Relaxed structures: TiPd

The outermost plane of Pd on both faces of a (100) film of TiPd was replaced by Ni, Pt or Au. The film has 10 atoms in its cell. They relaxed, at the in-plane lattice that an earlier step gave it.

A (100) film of TiPd, about 11 Å thick, relaxed in PBEsol (our DFT code):
10
Lattice="2.7589 0 0 0 4.8371 0 0 0 22.0503" pbc="T T F"
Ti 0 3.799 6.531
Pd 1.379 1.386 6.556
Ti 0 1.033 8.753
Pd 1.379 3.375 8.768
Pd 1.379 1.584 11.025
Ti 0 3.957 11.025
Ti 0 1.033 13.298
Pd 1.379 3.375 13.282
Pd 1.379 1.386 15.494
Ti 0 3.799 15.519

A (100) film of TiPd, about 11 Å thick, relaxed in r2SCAN (VASP):
10
Lattice="2.7589 0 0 0 4.8371 0 0 0 22.0503" pbc="T T F"
Ti 0 3.734 6.422
Pd 1.379 1.322 6.477
Ti 0 1.076 8.709
Pd 1.379 3.431 8.714
Pd 1.379 1.619 11.025
Ti 0 3.98 11.025
Ti 0 1.076 13.342
Pd 1.379 3.431 13.336
Pd 1.379 1.322 15.574
Ti 0 3.734 15.628

A (100) film of TiPd, about 11 Å thick, relaxed in MS-B86bl (VASP):
10
Lattice="2.7589 0 0 0 4.8371 0 0 0 22.0503" pbc="T T F"
Ti 0 3.721 6.416
Pd 1.379 1.31 6.473
Ti 0 1.084 8.708
Pd 1.379 3.439 8.715
Pd 1.379 1.631 11.025
Ti 0 3.988 11.025
Ti 0 1.084 13.342
Pd 1.379 3.439 13.336
Pd 1.379 1.31 15.577
Ti 0 3.721 15.634

A (100) film of TiPd, about 11 Å thick, with Ni for the outermost Pd, relaxed in PBEsol (our DFT code):
10
Lattice="2.7589 0 0 0 4.8371 0 0 0 21.9873" pbc="T T F"
Ti 0 3.78 6.559
Ni 1.379 1.369 6.731
Ti 0 1.055 8.678
Pd 1.379 3.371 8.757
Pd 1.379 1.588 10.994
Ti 0 3.99 10.994
Pd 1.379 3.371 13.231
Ti 0 1.055 13.309
Ni 1.379 1.369 15.256
Ti 0 3.78 15.429

A (100) film of TiPd, about 11 Å thick, with Ni for the outermost Pd, relaxed in r2SCAN (VASP):
10
Lattice="2.7589 0 0 0 4.8371 0 0 0 21.9873" pbc="T T F"
Ti 0 3.721 6.459
Ni 1.379 1.314 6.675
Ti 0 1.087 8.65
Pd 1.379 3.423 8.704
Pd 1.379 1.628 10.994
Ti 0 4.009 10.994
Ti 0 1.087 13.337
Pd 1.379 3.423 13.283
Ni 1.379 1.314 15.313
Ti 0 3.721 15.528

A (100) film of TiPd, about 11 Å thick, with Ni for the outermost Pd, relaxed in MS-B86bl (VASP):
10
Lattice="2.7589 0 0 0 4.8371 0 0 0 21.9873" pbc="T T F"
Ti 0 3.731 6.457
Ni 1.379 1.336 6.664
Ti 0 1.079 8.66
Pd 1.379 3.413 8.704
Pd 1.379 1.617 10.994
Ti 0 3.992 10.994
Ti 0 1.079 13.328
Pd 1.379 3.413 13.283
Ni 1.379 1.336 15.323
Ti 0 3.731 15.53

A (100) film of TiPd, about 11 Å thick, with Pt for the outermost Pd, relaxed in PBEsol (our DFT code):
10
Lattice="2.7589 0 0 0 4.8371 0 0 0 21.9873" pbc="T T F"
Ti 0 3.597 6.38
Pt 1.379 1.176 6.589
Pd 1.379 3.521 8.667
Ti 0 1.137 8.762
Pd 1.379 1.773 10.994
Ti 0 4.093 10.994
Ti 0 1.137 13.225
Pd 1.379 3.521 13.32
Pt 1.379 1.176 15.399
Ti 0 3.597 15.607

A (100) film of TiPd, about 11 Å thick, with Pt for the outermost Pd, relaxed in r2SCAN (VASP):
10
Lattice="2.7589 0 0 0 4.8371 0 0 0 21.9873" pbc="T T F"
Ti 0 3.582 6.293
Pt 1.379 1.164 6.523
Pd 1.379 3.542 8.622
Ti 0 1.154 8.72
Pd 1.379 1.762 10.994
Ti 0 4.082 10.994
Ti 0 1.154 13.268
Pd 1.379 3.542 13.365
Pt 1.379 1.164 15.464
Ti 0 3.582 15.694

A (100) film of TiPd, about 11 Å thick, with Pt for the outermost Pd, relaxed in MS-B86bl (VASP):
10
Lattice="2.7589 0 0 0 4.8371 0 0 0 21.9873" pbc="T T F"
Ti 0 3.597 6.295
Pt 1.379 1.179 6.517
Pd 1.379 3.533 8.625
Ti 0 1.15 8.713
Pd 1.379 1.745 10.994
Ti 0 4.065 10.994
Ti 0 1.15 13.275
Pd 1.379 3.533 13.362
Pt 1.379 1.179 15.47
Ti 0 3.597 15.693

A (100) film of TiPd, about 11 Å thick, with Au for the outermost Pd, relaxed in PBEsol (our DFT code):
10
Lattice="2.7589 0 0 0 4.8371 0 0 0 21.9873" pbc="T T F"
Au 1.379 1.471 6.381
Ti 0 3.888 6.503
Ti 0 0.974 8.73
Pd 1.379 3.318 8.744
Pd 1.379 1.527 10.994
Ti 0 3.899 10.994
Pd 1.379 3.318 13.243
Ti 0 0.974 13.258
Ti 0 3.888 15.484
Au 1.379 1.471 15.607

A (100) film of TiPd, about 11 Å thick, with Au for the outermost Pd, relaxed in r2SCAN (VASP) (doubtful: the result may have an error that comes from the set-up or the analysis):
10
Lattice="2.7589 0 0 0 4.8371 0 0 0 21.9873" pbc="T T F"
Au 1.379 1.456 6.291
Ti 0 3.871 6.401
Ti 0 0.992 8.684
Pd 1.379 3.34 8.702
Pd 1.379 1.523 10.994
Ti 0 3.889 10.994
Ti 0 0.992 13.303
Pd 1.379 3.34 13.285
Ti 0 3.871 15.586
Au 1.379 1.456 15.696
